Relaxed structures from a DFT study of interstitial K in HfO2 (P21/c)

They can include metastable forms and reference structures, such as a clean host or a free molecule. Learned potentials proposed many of the starting structures, and made any amorphous part.

A periodic cell (Hf24KO48, net moment 1 μB), relaxed in HSE06:
73
Lattice="5.9776 -5.1817 -5.2301 5.9776 5.1817 -5.2301 3.3847 0 10.4407" pbc="T T T"
O 8.439 0.802 -7.022
Hf 10.181 -0.212 -6.718
Hf 7.299 -2.766 -6.294
Hf 7.351 2.379 -6.338
O 9.031 -1.731 -6.01
O 10.872 1.233 -5.289
O 6.218 -1.206 -5.16
O 11.337 -1.241 -5.072
O 6.268 3.939 -5.099
O 8.088 1.679 -4.485
O 7.856 -3.197 -4.283
Hf 9.749 -2.286 -4.103
Hf 9.796 2.698 -4.107
Hf 6.914 0.231 -3.751
Hf 12.029 0.203 -3.674
Hf 6.705 -4.97 -3.535
O 8.667 -0.758 -3.417
O 8.428 3.968 -3.152
O 5.357 1.327 -2.793
O 10.455 1.316 -2.695
O 5.194 -3.799 -2.625
O 5.892 -1.35 -2.564
O 10.907 -1.345 -2.473
O 5.731 3.822 -2.437
O 2.557 0.903 -1.838
O 7.641 0.899 -1.818
O 12.745 0.86 -1.779
O 7.58 -4.345 -1.743
Hf 4.382 -0.229 -1.73
Hf 9.342 -0.193 -1.492
Hf 14.469 -0.214 -1.505
Hf 6.444 -2.803 -1.054
Hf 6.493 2.394 -1.067
O 3.148 -1.835 -0.917
O 8.172 -1.722 -0.809
O 8.137 3.522 -0.649
O 4.979 1.294 -0.184
O 10.001 1.272 -0.107
O 10.48 -1.256 0.117
O 5.348 -1.238 0.097
K 3.031 0.136 0.38
O 7.19 -3.445 0.836
O 7.23 1.717 0.835
O 12.306 1.745 0.815
Hf 8.92 -2.378 1.09
Hf 8.935 2.818 1.125
Hf 6.051 0.223 1.509
Hf 11.142 0.212 1.514
O 7.751 -0.858 1.794
O 12.856 -0.856 1.792
O 7.748 4.307 1.863
O 4.381 1.297 2.426
O 9.564 -3.848 2.507
O 9.57 1.336 2.499
O 4.939 -1.336 2.718
O 10.044 -1.334 2.714
O 10.077 3.866 2.727
O 6.732 0.866 3.411
Hf 3.345 -0.273 3.721
Hf 8.481 -0.191 3.686
Hf 5.603 -2.796 4.146
Hf 5.576 2.368 4.137
O 7.326 -1.735 4.387
O 7.305 3.455 4.419
O 9.105 -3.922 5.121
O 4.016 1.258 5.114
O 9.132 1.285 5.081
O 4.52 -1.25 5.341
O 6.329 1.737 6.016
Hf 8.077 -2.397 6.272
Hf 8.049 2.82 6.286
Hf 5.157 0.24 6.749
O 6.915 -0.843 6.947

A periodic cell (Hf24KO48, charge +1), relaxed in DD-RSH-CAM:
73
Lattice="5.9776 -5.1817 -5.2301 5.9776 5.1817 -5.2301 3.3847 0 10.4407" pbc="T T T"
O 8.45 0.826 -7.032
Hf 10.146 -0.218 -6.704
Hf 7.279 -2.762 -6.298
Hf 7.347 2.386 -6.338
O 9.01 -1.732 -5.978
O 10.875 1.246 -5.305
O 6.206 -1.211 -5.154
O 11.315 -1.241 -5.068
O 6.241 3.956 -5.077
O 8.095 1.689 -4.488
O 7.859 -3.262 -4.28
Hf 9.756 -2.263 -4.082
Hf 9.8 2.69 -4.118
Hf 6.918 0.239 -3.759
Hf 12.036 0.202 -3.678
Hf 6.692 -4.971 -3.543
O 8.642 -0.782 -3.402
O 5.357 1.319 -2.803
O 5.241 -3.839 -2.669
O 10.455 1.315 -2.716
O 5.859 -1.359 -2.566
O 10.891 -1.337 -2.468
O 5.717 3.856 -2.446
O 7.6 -4.314 -1.787
O 2.553 0.909 -1.828
O 7.642 0.917 -1.843
O 12.744 0.878 -1.801
Hf 4.379 -0.231 -1.745
Hf 9.334 -0.184 -1.492
Hf 14.452 -0.21 -1.514
Hf 6.503 2.405 -1.075
Hf 6.46 -2.799 -1.049
O 3.14 -1.81 -0.903
O 8.156 -1.7 -0.792
O 8.136 3.537 -0.658
O 5.011 1.283 -0.205
O 10.008 1.279 -0.12
O 10.466 -1.251 0.121
O 5.347 -1.249 0.096
K 3.108 0.158 0.381
O 7.199 -3.459 0.811
O 7.245 1.713 0.804
O 12.303 1.738 0.797
Hf 8.917 -2.374 1.091
Hf 8.933 2.818 1.119
Hf 6.075 0.23 1.498
Hf 11.14 0.212 1.513
O 7.744 -0.868 1.809
O 12.846 -0.869 1.814
O 7.737 4.296 1.871
O 2.423 -1.13 2.045
O 4.394 1.303 2.411
O 9.57 -3.842 2.51
O 9.581 1.337 2.491
O 4.893 -1.336 2.705
O 10.035 -1.331 2.719
O 10.062 3.871 2.735
O 6.737 0.883 3.391
Hf 3.346 -0.256 3.733
Hf 8.479 -0.183 3.685
Hf 5.597 -2.788 4.138
Hf 5.583 2.378 4.141
O 7.31 -1.717 4.397
O 7.296 3.468 4.437
O 9.103 -3.923 5.131
O 4.023 1.266 5.108
O 9.145 1.293 5.077
O 4.512 -1.246 5.345
O 6.326 1.723 6.008
Hf 8.048 -2.389 6.252
Hf 8.026 2.806 6.286
Hf 5.147 0.238 6.755
O 6.901 -0.845 6.963

A periodic cell (Hf24KO48, net moment 1 μB), relaxed in DD-RSH-CAM:
73
Lattice="5.9776 -5.1817 -5.2301 5.9776 5.1817 -5.2301 3.3847 0 10.4407" pbc="T T T"
O 8.469 0.873 -7.07
Hf 10.183 -0.222 -6.807
Hf 7.312 -2.871 -6.357
Hf 7.293 2.389 -6.372
O 9.043 -1.757 -6.114
O 10.75 1.237 -5.3
O 11.435 -1.223 -5.242
O 6.168 3.897 -5.168
O 6.264 -1.306 -5.056
O 7.968 1.82 -4.458
Hf 9.918 -2.385 -4.327
Hf 9.713 2.81 -4.112
Hf 6.881 0.3 -3.761
Hf 11.939 0.179 -3.693
O 8.762 -0.617 -3.567
K 7.611 -2.461 -3.01
O 5.3 1.342 -2.795
O 5.31 -3.841 -2.733
O 10.42 1.374 -2.708
O 5.752 3.818 -2.575
O 5.671 -1.306 -2.452
O 10.902 -1.333 -2.535
O 2.522 0.926 -1.989
O 7.606 0.863 -1.864
O 12.7 0.859 -1.826
O 7.515 -4.431 -1.735
Hf 4.161 -0.202 -1.567
Hf 9.331 -0.175 -1.569
Hf 14.411 -0.212 -1.571
Hf 6.452 2.372 -1.145
Hf 6.276 -2.829 -0.91
O 3.013 -1.697 -0.808
O 8.096 -1.699 -0.796
O 8.187 3.392 -0.834
O 4.93 1.222 -0.199
O 9.984 1.249 -0.138
O 10.44 -1.268 0.072
O 5.291 -1.282 0.157
O 2.215 1.38 0.523
O 7.125 -3.452 0.842
O 7.168 1.713 0.771
O 12.272 1.715 0.768
Hf 8.878 -2.366 1.056
Hf 8.871 2.791 1.058
Hf 0.859 0.091 1.476
Hf 5.99 0.217 1.517
Hf 11.099 0.201 1.486
O 7.698 -0.879 1.798
O 12.817 -0.876 1.753
O 7.702 4.312 1.775
O 2.56 -0.929 1.856
O 9.527 -3.855 2.464
O 4.398 1.335 2.464
O 9.546 1.325 2.454
O 4.898 -1.315 2.726
O 10.009 -1.338 2.694
O 10.005 3.854 2.688
O 6.741 0.869 3.369
Hf 3.304 -0.221 3.703
Hf 8.456 -0.227 3.662
Hf 5.559 -2.792 4.119
Hf 5.547 2.37 4.083
O 7.301 -1.723 4.408
O 7.264 3.451 4.369
O 9.117 1.236 5.044
O 9.109 -3.936 5.09
O 3.969 1.264 5.079
O 4.462 -1.267 5.312
O 6.297 1.697 5.932
Hf 7.985 2.783 6.25
Hf 7.983 -2.377 6.299
Hf 5.106 0.215 6.684
O 6.798 -0.896 6.99

A periodic cell (Hf24KO48, charge -1), relaxed in DD-RSH-CAM:
73
Lattice="5.9776 -5.1817 -5.2301 5.9776 5.1817 -5.2301 3.3847 0 10.4407" pbc="T T T"
O 8.471 0.883 -7.069
Hf 10.206 -0.211 -6.788
Hf 7.318 -2.877 -6.352
Hf 7.289 2.389 -6.369
O 9.059 -1.761 -6.12
O 11.599 -1.178 -5.322
O 10.7 1.297 -5.293
O 6.158 3.906 -5.181
O 6.262 -1.304 -5.052
O 8.178 -3.777 -4.717
O 7.943 1.844 -4.45
Hf 9.994 -2.312 -4.383
Hf 9.715 2.808 -4.115
Hf 11.897 0.165 -3.716
Hf 6.877 0.307 -3.738
O 8.714 -0.594 -3.54
K 7.652 -2.464 -2.997
O 5.276 1.345 -2.785
O 5.322 -3.841 -2.731
O 10.401 1.375 -2.699
O 5.752 3.821 -2.605
O 5.671 -1.313 -2.452
O 10.903 -1.335 -2.529
O 2.523 0.919 -1.987
O 7.534 -4.438 -1.76
O 7.596 0.864 -1.849
O 12.698 0.87 -1.833
Hf 4.172 -0.21 -1.556
Hf 9.312 -0.174 -1.568
Hf 14.393 -0.214 -1.585
Hf 6.416 2.374 -1.123
Hf 6.273 -2.867 -0.911
O 3.001 -1.687 -0.807
O 8.098 -1.7 -0.782
O 8.22 3.364 -0.848
O 4.902 1.179 -0.163
O 9.989 1.239 -0.129
O 5.304 -1.292 0.15
O 10.434 -1.279 0.083
O 7.121 -3.46 0.837
O 7.155 1.712 0.782
O 12.279 1.703 0.766
Hf 8.869 -2.369 1.058
Hf 8.866 2.793 1.05
Hf 0.862 0.093 1.468
Hf 5.978 0.207 1.515
Hf 11.102 0.194 1.495
O 2.568 -0.91 1.842
O 7.699 -0.885 1.809
O 12.802 -0.889 1.762
O 7.69 4.287 1.784
O 9.528 -3.861 2.46
O 4.426 1.343 2.463
O 9.543 1.323 2.458
O 4.901 -1.32 2.723
O 10.008 -1.338 2.705
O 10.002 3.852 2.683
O 6.748 0.869 3.37
Hf 3.307 -0.233 3.695
Hf 8.454 -0.226 3.669
Hf 5.556 -2.805 4.12
Hf 5.537 2.363 4.079
O 7.295 -1.718 4.415
O 7.25 3.456 4.376
O 9.109 1.24 5.045
O 9.097 -3.932 5.086
O 3.965 1.254 5.079
O 4.474 -1.27 5.314
O 6.295 1.687 5.93
Hf 7.99 -2.378 6.298
Hf 7.98 2.79 6.252
Hf 5.11 0.21 6.685
O 6.797 -0.908 6.993

A periodic cell (Hf24KO48, net moment 1 μB), relaxed in DD-RSH-CAM:
73
Lattice="5.9776 -5.1817 -5.2301 5.9776 5.1817 -5.2301 3.3847 0 10.4407" pbc="T T T"
O 8.446 0.812 -7.034
Hf 10.18 -0.207 -6.723
Hf 7.302 -2.758 -6.295
Hf 7.351 2.377 -6.337
O 9.027 -1.718 -5.999
O 10.881 1.235 -5.291
O 6.209 -1.207 -5.155
O 11.327 -1.241 -5.068
O 6.256 3.934 -5.101
O 8.094 1.669 -4.496
O 7.865 -3.199 -4.299
Hf 9.746 -2.281 -4.101
Hf 9.792 2.691 -4.107
Hf 6.918 0.229 -3.749
Hf 12.034 0.201 -3.674
Hf 6.706 -4.975 -3.539
O 8.66 -0.765 -3.404
O 8.435 3.97 -3.155
O 5.363 1.32 -2.795
O 10.464 1.314 -2.699
O 5.203 -3.798 -2.625
O 5.881 -1.347 -2.561
O 10.898 -1.343 -2.468
O 5.723 3.821 -2.433
O 7.585 -4.338 -1.755
O 2.561 0.905 -1.838
O 7.645 0.908 -1.828
O 12.751 0.871 -1.793
Hf 4.378 -0.229 -1.729
Hf 9.338 -0.19 -1.492
Hf 14.465 -0.211 -1.505
Hf 6.45 -2.804 -1.055
Hf 6.496 2.397 -1.068
O 3.14 -1.829 -0.904
O 8.165 -1.712 -0.797
O 8.132 3.529 -0.643
O 4.985 1.292 -0.186
O 10.011 1.273 -0.111
O 10.469 -1.257 0.121
O 5.341 -1.242 0.101
K 3.039 0.136 0.384
O 7.197 -3.454 0.824
O 7.235 1.706 0.821
O 12.312 1.735 0.802
Hf 8.916 -2.38 1.09
Hf 8.929 2.815 1.122
Hf 6.056 0.22 1.509
Hf 11.145 0.209 1.515
O 7.744 -0.867 1.807
O 12.848 -0.866 1.804
O 7.742 4.297 1.875
O 4.392 1.298 2.421
O 9.575 -3.849 2.504
O 9.578 1.334 2.494
O 4.93 -1.335 2.721
O 10.033 -1.331 2.717
O 10.066 3.864 2.728
O 6.737 0.877 3.399
Hf 3.339 -0.272 3.719
Hf 8.477 -0.189 3.687
Hf 5.607 -2.794 4.146
Hf 5.581 2.372 4.142
O 7.318 -1.724 4.401
O 7.299 3.465 4.433
O 9.114 -3.916 5.113
O 4.027 1.259 5.111
O 9.14 1.285 5.08
O 4.51 -1.251 5.344
O 6.335 1.726 6.008
Hf 8.074 -2.402 6.271
Hf 8.046 2.818 6.287
Hf 5.161 0.236 6.752
O 6.91 -0.854 6.962

A periodic cell (Hf24KO48, charge +1), relaxed in HSE06:
73
Lattice="5.9776 -5.1817 -5.2301 5.9776 5.1817 -5.2301 3.3847 0 10.4407" pbc="T T T"
O 8.474 0.882 -7.05
Hf 10.181 -0.209 -6.805
Hf 7.308 -2.848 -6.358
Hf 7.298 2.403 -6.363
O 9.042 -1.732 -6.083
O 10.767 1.23 -5.286
O 11.407 -1.244 -5.19
O 6.19 3.907 -5.143
O 6.274 -1.288 -5.039
O 8.24 -3.728 -4.674
O 7.988 1.817 -4.44
Hf 9.948 -2.377 -4.312
Hf 9.723 2.831 -4.094
Hf 6.878 0.323 -3.771
Hf 11.969 0.205 -3.668
O 8.785 -0.665 -3.589
K 7.56 -2.433 -3.003
O 5.311 1.349 -2.784
O 5.305 -3.836 -2.718
O 10.422 1.381 -2.697
O 5.771 3.835 -2.554
O 10.927 -1.334 -2.549
O 5.652 -1.306 -2.422
O 2.516 0.939 -1.96
O 7.621 0.846 -1.865
O 12.704 0.864 -1.799
O 7.511 -4.408 -1.709
Hf 9.361 -0.178 -1.556
Hf 14.427 -0.199 -1.552
Hf 4.158 -0.188 -1.55
Hf 6.488 2.37 -1.154
Hf 6.277 -2.823 -0.88
O 3.021 -1.683 -0.792
O 8.109 -1.684 -0.797
O 8.193 3.407 -0.836
O 4.936 1.262 -0.178
O 9.976 1.258 -0.13
O 10.462 -1.25 0.073
O 5.308 -1.265 0.176
O 7.169 1.732 0.783
O 12.27 1.732 0.789
O 7.137 -3.425 0.867
Hf 8.901 -2.35 1.065
Hf 8.885 2.805 1.074
Hf 0.856 0.105 1.492
Hf 6.014 0.22 1.531
Hf 11.099 0.219 1.496
O 7.722 -0.857 1.799
O 12.829 -0.858 1.762
O 7.724 4.339 1.776
O 2.57 -0.893 1.853
O 9.52 -3.836 2.475
O 9.545 1.341 2.469
O 4.406 1.366 2.456
O 4.907 -1.298 2.736
O 10.031 -1.325 2.706
O 10.023 3.87 2.702
O 6.742 0.867 3.393
Hf 3.313 -0.204 3.714
Hf 8.465 -0.217 3.678
Hf 5.56 -2.776 4.131
Hf 5.564 2.379 4.098
O 7.312 -1.719 4.413
O 7.283 3.459 4.374
O 9.14 -3.928 5.114
O 3.97 1.281 5.083
O 9.121 1.252 5.059
O 4.47 -1.252 5.321
O 6.3 1.714 5.956
Hf 7.972 -2.359 6.318
Hf 7.989 2.794 6.264
Hf 5.104 0.231 6.694
O 6.804 -0.867 6.997

A periodic cell (Hf24KO48, charge +1), relaxed in DD-RSH-CAM:
73
Lattice="5.9776 -5.1817 -5.2301 5.9776 5.1817 -5.2301 3.3847 0 10.4407" pbc="T T T"
O 8.481 0.894 -7.065
Hf 10.177 -0.204 -6.806
Hf 7.312 -2.844 -6.356
Hf 7.301 2.406 -6.365
O 9.041 -1.724 -6.072
O 10.78 1.232 -5.289
O 11.393 -1.251 -5.186
O 6.182 3.905 -5.14
O 6.261 -1.289 -5.037
O 8.234 -3.723 -4.674
O 7.995 1.81 -4.453
Hf 9.937 -2.382 -4.307
Hf 9.724 2.831 -4.096
Hf 6.884 0.317 -3.776
Hf 11.972 0.201 -3.668
O 8.779 -0.67 -3.573
K 7.547 -2.431 -3.004
O 5.323 1.348 -2.79
O 5.308 -3.84 -2.724
O 10.432 1.38 -2.701
O 10.92 -1.329 -2.545
O 5.762 3.837 -2.549
O 5.64 -1.304 -2.419
O 2.522 0.949 -1.969
O 7.629 0.864 -1.879
O 12.712 0.875 -1.814
O 7.521 -4.404 -1.724
Hf 9.358 -0.172 -1.557
Hf 14.426 -0.197 -1.551
Hf 4.155 -0.183 -1.547
Hf 6.489 2.371 -1.151
Hf 6.283 -2.822 -0.888
O 3.017 -1.675 -0.782
O 8.108 -1.681 -0.791
O 8.187 3.418 -0.821
O 4.941 1.266 -0.179
O 9.986 1.261 -0.133
O 10.451 -1.251 0.075
O 5.303 -1.272 0.174
O 7.176 1.722 0.772
O 12.275 1.724 0.777
O 7.142 -3.434 0.852
Hf 8.9 -2.353 1.064
Hf 8.883 2.804 1.075
Hf 0.856 0.101 1.493
Hf 6.015 0.213 1.529
Hf 11.102 0.217 1.494
O 7.716 -0.869 1.811
O 12.82 -0.87 1.777
O 7.716 4.326 1.792
O 2.562 -0.907 1.865
O 9.532 -3.838 2.473
O 9.556 1.339 2.465
O 4.421 1.363 2.451
O 4.897 -1.297 2.741
O 10.023 -1.323 2.708
O 10.013 3.87 2.707
O 6.751 0.879 3.377
Hf 3.313 -0.199 3.716
Hf 8.465 -0.215 3.678
Hf 5.564 -2.773 4.132
Hf 5.565 2.379 4.097
O 7.306 -1.708 4.425
O 7.276 3.467 4.386
O 9.151 -3.927 5.111
O 3.983 1.282 5.083
O 9.131 1.255 5.057
O 4.462 -1.255 5.325
O 6.307 1.706 5.944
Hf 7.97 -2.361 6.316
Hf 7.987 2.795 6.264
Hf 5.106 0.227 6.695
O 6.796 -0.879 7.014
